Relaxed structures: HgZn2O3

In HgZn2O3, every Zn atom was replaced by Mg, Co or Cd. Each began in the structure of HgZn2O3, and the atoms and the lattice relaxed within its symmetry.

HgZn2O3 (Cm), relaxed in PBEsol (CP2K):
{"group": "Cm", "cell": {"a": 12.124, "b": 3.313, "c": 8.382, "beta": 105.21}, "sites": [["Hg", "2a", 0.1414, 0.5, 0.7415], ["Hg", "2a", 0.4012, 0.5, 0.779], ["O", "2a", 0.0138, 0, 0.6161], ["O", "2a", 0.0654, 0, 0.259], ["O", "2a", 0.177, 0.5, 0.0145], ["O", "2a", 0.2367, 0.5, 0.5489], ["O", "2a", 0.3479, 0, 0.3137], ["O", "2a", 0.3965, 0, 0.9646], ["Zn", "2a", 0.0479, 0.5, 0.1251], ["Zn", "2a", 0.2188, 0, 0.4216], ["Zn", "2a", 0.2726, 0, 0.0758], ["Zn", "2a", 0.4416, 0.5, 0.3796]]}

HgCd2O3 (Cm), relaxed in PBEsol (CP2K):
{"group": "Cm", "cell": {"a": 13.104, "b": 3.684, "c": 8.613, "beta": 102.53}, "sites": [["Cd", "2a", 0.0544, 0.5, 0.117], ["Cd", "2a", 0.2191, 0, 0.442], ["Cd", "2a", 0.2768, 0, 0.0598], ["Cd", "2a", 0.4408, 0.5, 0.3866], ["Hg", "2a", 0.1105, 0.5, 0.7314], ["Hg", "2a", 0.3845, 0.5, 0.7783], ["O", "2a", 0.0173, 0, 0.6397], ["O", "2a", 0.0724, 0, 0.2596], ["O", "2a", 0.1862, 0.5, 0.9915], ["O", "2a", 0.2399, 0.5, 0.5832], ["O", "2a", 0.3506, 0, 0.3148], ["O", "2a", 0.4081, 0, 0.9355]]}
